Relaxed structures: NbP

Films of NbP with (11-20) faces were cut to different thicknesses. Each has the bulk's composition, and bare surfaces. The in-plane lattice was held at the bulk's, and all atoms relaxed.

The (11-20) surface of NbP (P-6m2), 4.9 Å film, relaxed in r2SCAN (VASP):
6
Lattice="3.323 0 0 0 5.7717 0 0 0 16.2903" pbc="T T F"
P 1.661 0.934 6.336
Nb 0 2.736 6.817
Nb 0 0.191 8.145
P 1.661 4.013 8.145
Nb 0 2.736 9.474
P 1.661 0.934 9.954

The (11-20) surface of NbP (P-6m2), 4.9 Å film, relaxed in PBEsol (Quantum ESPRESSO):
6
Lattice="3.3201 0 0 0 5.7004 0 0 0 16.2903" pbc="T T F"
P 1.66 0.926 6.387
Nb 0 2.721 6.801
Nb 0 0.161 8.145
P 1.66 3.946 8.145
Nb 0 2.721 9.489
P 1.66 0.926 9.903

The (11-20) surface of NbP (P-6m2), 6.6 Å film, relaxed in r2SCAN (VASP):
8
Lattice="3.323 0 0 0 5.7717 0 0 0 17.9355" pbc="T T F"
P 1.661 1.014 6.468
Nb 0 2.793 6.686
Nb 0 0.015 8.12
P 1.661 3.873 8.155
P 1.661 0.988 9.78
Nb 0 2.901 9.815
Nb 0 5.679 11.249
P 1.661 3.9 11.468

The (11-20) surface of NbP (P-6m2), 8.2 Å film, relaxed in r2SCAN (VASP):
10
Lattice="3.323 0 0 0 5.7717 0 0 0 19.5806" pbc="T T F"
P 1.661 1.012 6.466
Nb 0 2.793 6.66
Nb 0 0.02 8.123
P 1.661 3.877 8.144
P 1.661 0.955 9.79
Nb 0 2.881 9.79
P 1.661 3.877 11.436
Nb 0 0.02 11.458
Nb 0 2.793 12.921
P 1.661 1.012 13.114

The (11-20) surface of NbP (P-6m2), 9.9 Å film, relaxed in r2SCAN (VASP):
12
Lattice="3.323 0 0 0 5.7717 0 0 0 21.2258" pbc="T T F"
P 1.661 1.016 6.455
Nb 0 2.799 6.636
Nb 0 0.021 8.105
P 1.661 3.877 8.135
P 1.661 0.954 9.786
Nb 0 2.876 9.784
P 1.661 3.84 11.44
Nb 0 5.762 11.442
P 1.661 0.991 13.09
Nb 0 2.907 13.121
Nb 0 5.685 14.59
P 1.661 3.902 14.771
